ZrHfGaC (P3m1)

This crystal was modelled from TiNbGaC (P-6m2) by replacing Ti by Zr, then rearranging the Zr and Nb atoms into a pattern of space group P3m1, then replacing Nb by Hf.

We optimised the atoms and lattice with plane-wave r2SCAN in our DFT code, keeping the symmetry. For comparison we relaxed it with the hybrid HSE06 (our DFT code) and PBEsol (our DFT code).

Computing times, on virtual CPUs of a shared AMD EPYC server
Method | k-points | One run
r2SCAN (our DFT code) | 12×12×1 | 2.5 min on 1 CPU
r2SCAN (VASP) | 12×12×1 | not given
PBEsol (our DFT code) | 12×12×1 | 89 s on 1 CPU
r2SCAN+rVV10 (our DFT code) | 12×12×1 | 1.9 min on 1 CPU
HSE06 (our DFT code) | 11×11×1 | 2.8 min on 16 CPUs
One run is the wall time to compute the 16-atom cell from scratch, at fixed geometry with those k-points, plus any analysis of its bands, orbitals and charges, which differs between methods.

The formation energy's elemental references include diamond-cubic C. HSE06 tends to make a metal's bands too wide and its moments too large, so a GGA is often nearer to measurement. The density of states is a broadened average over interpolated bands, and can be 20% or more from the value at the Fermi level itself.

The crystal is trigonal, P3m1 (No. 156), with a = 3.306 Å, c = 28.064 Å. Its sites are C 1c (2/3, 1/3, 0.1234), 1c (2/3, 1/3, 0.6234), 1c (2/3, 1/3, 0.3776), 1c (2/3, 1/3, 0.8733); Zr 1a (0, 0, 0.1695), 1a (0, 0, 0.6695), 1a (0, 0, 0.3315), 1b (1/3, 2/3, 0.9195); Hf 1a (0, 0, 0.8300), 1b (1/3, 2/3, 0.0800), 1b (1/3, 2/3, 0.5800), 1b (1/3, 2/3, 0.4211); Ga 1a (0, 0, 0.0001), 1a (0, 0, 0.5005), 1b (1/3, 2/3, 0.2505), 1b (1/3, 2/3, 0.7501).

Property | Method and value
Formation energy (eV/atom) | r2SCAN gives −0.869, HSE06 gives −0.874, PBEsol gives −0.808
Volume per atom (Å³) | r2SCAN gives 16.60, HSE06 gives 16.62, PBEsol gives 16.25
Density of states within 0.4 eV of E_F (states/eV per atom) | r2SCAN gives 0.32, HSE06 gives 0.26, PBEsol gives 0.37

It has no band gap in r2SCAN, and the states at the Fermi level are mainly Zr d and Hf d. It has none in HSE06 either.

At 0 K, the machine-learned potential MACE-MPA-0 finds no imaginary vibration in a supercell of 64 atoms.